Relaxed structures: Te

The outermost plane of Te on both faces of a (0001) film of Te was replaced by S or Se. The film has 4 atoms in its cell. They relaxed, at the in-plane lattice that an earlier step gave it.

A (0001) film of Te, about 8 Å thick, relaxed in PBEsol (VASP) (doubtful):
4
Lattice="4.3136 0 0 -2.1568 3.7357 0 0 0 18.9606" pbc="T T F"
Te 0.44 1.245 6.735
Te 2.908 0.023 8.556
Te -1.434 2.53 10.405
Te 0.858 1.004 12.226

A (0001) film of Te, about 8 Å thick, with S for the outermost Te, relaxed in PBEsol (VASP) (doubtful):
4
Lattice="4.3136 0 0 -2.1568 3.7357 0 0 0 18.5863" pbc="T T F"
S 0.417 1.357 7.264
Te 0.888 3.58 8.262
Te 2.657 2.559 10.325
S 0.967 1.04 11.323

A (0001) film of Te, about 8 Å thick, with Se for the outermost Te, relaxed in PBEsol (VASP) (doubtful):
4
Lattice="4.3136 0 0 -2.1568 3.7357 0 0 0 18.5863" pbc="T T F"
Se 0.231 1.355 6.96
Te 2.916 0.028 8.359
Te -1.434 2.54 10.227
Se 1.058 0.877 11.626
